Triclinic Cu2ZnGeTe3Se from first principles

This crystal was built from Cu2ZnGeTe4 (I-4) by replacing 25% of the Te by Se in an ordered pattern.

We optimised the atoms and lattice with plane-wave r2SCAN. For comparison we relaxed it with the hybrid HSE06 and PBEsol.

Computing times, on virtual CPUs of a shared AMD EPYC server
Method | k-points | One run
r2SCAN | 8×8×8 | 2.9 min on 4 CPUs
PBEsol | 8×8×8 | 3.5 min on 2 CPUs
HSE06 | 8×8×8 | 3.1 min on 16 CPUs
One run is the wall time to compute the 8-atom cell from scratch, at fixed geometry with those k-points, plus any analysis of its bands, orbitals and charges, which differs between methods.

Spin-orbit coupling is left out of the properties listed below, though the crystal holds Te. The density of states is a broadened average over interpolated bands, and can be 20% or more from the value at the Fermi level itself.

data_Cu2ZnGeTe3Se
_symmetry_space_group_name_H-M 'P1'
_symmetry_Int_Tables_number 1
_cell_length_a 5.921
_cell_length_b 5.922
_cell_length_c 7.191
_cell_angle_alpha 114.02
_cell_angle_beta 113.91
_cell_angle_gamma 90.19
loop_
_atom_site_label
_atom_site_fract_x
_atom_site_fract_y
_atom_site_fract_z
Cu1 0.0184 0.9912 0.0118
Cu2 0.7333 0.2336 0.4882
Zn1 0.4905 0.5173 0.0087
Ge1 0.2576 0.7588 0.4938
Se1 0.3732 0.8816 0.251
Te1 0.6373 0.6259 0.7507
Te2 0.8766 0.3661 0.2439
Te3 0.1132 0.1256 0.7519

At 0 K, r2SCAN finds no imaginary vibration at the zone centre. Its r2SCAN energy of mixing from Cu2ZnGeTe4 and Cu2ZnGeSe4 in the I-4 structure is +11 meV/atom.

Band gap (eV): r2SCAN gives 0.07, HSE06 gives 0.78, PBEsol gives 0.00
Formation energy (eV/atom): r2SCAN gives −0.272, HSE06 gives −0.346, PBEsol gives −0.180
Volume per atom (Å³): r2SCAN gives 25.78, HSE06 gives 26.11, PBEsol gives 25.20
Density of states within 0.4 eV of E_F (states/eV per atom): PBEsol gives 0.14

r2SCAN+D3(BJ) in a DFT program has no result, as its electronic state failed the program's own checks.